Crystal record: Fe2SSe (P21/m)

The starting structure is that of FeSe (P4/nmm), with 1/2 of the Se replaced by S in one ordered arrangement.

Method
The DFT code relaxed the cell in rVV10, with the DFT code's soft PAW datasets, plane waves to 420 eV, Gaussian smearing of 0.1 eV.

Computing times, on virtual CPUs of a shared Intel Xeon (Granite Rapids) server
Method | k-points | One run
rVV10 | 7×9×5 | 73 s on 2 CPUs
r2SCAN+rVV10 | 7×9×5 | 3.8 min on 1 CPU
One run is the wall time to compute the 8-atom cell from scratch, at fixed geometry with those k-points, plus any analysis of its bands, orbitals and charges, which differs between methods.

The properties listed below are for a state without spin. A further run found that under rVV10 a magnetic state lies lower, so the missing moment comes from the set-up and isn't that functional's prediction. The formation energy's elemental references include the S8 molecule. The density of states is a broadened average over interpolated bands, and can be 20% or more from the value at the Fermi level itself. The geometry comes from the rVV10 functional, which tends to make lattice constants too large, by up to about 3%.

Structure
The crystal is monoclinic (P21/m). Its primitive cell in fractional coordinates:
a, b, c = 5.306, 3.664, 7.293 Å; α, β, γ = 90°, 91.56°, 90°
S 0.7714 0.25 0.8707
S 0.2286 0.75 0.1293
Fe 0.9991 0.25 0.6282
Fe 0.997 0.75 0.8779
Fe 0.003 0.25 0.1221
Fe 0.0009 0.75 0.3718
Se 0.2666 0.75 0.6305
Se 0.7334 0.25 0.3695

Stability
At 0 K, rVV10 finds no imaginary vibration at the zone centre.

Properties
Property | rVV10
Formation energy (eV/atom) | −0.376
Volume per atom (Å³) | 17.72
Density of states at E_F (states/eV per atom) | 0.65
Highest phonon at Γ (cm⁻¹) | 383

It has no band gap in rVV10, and the states at the Fermi level are mainly Fe d.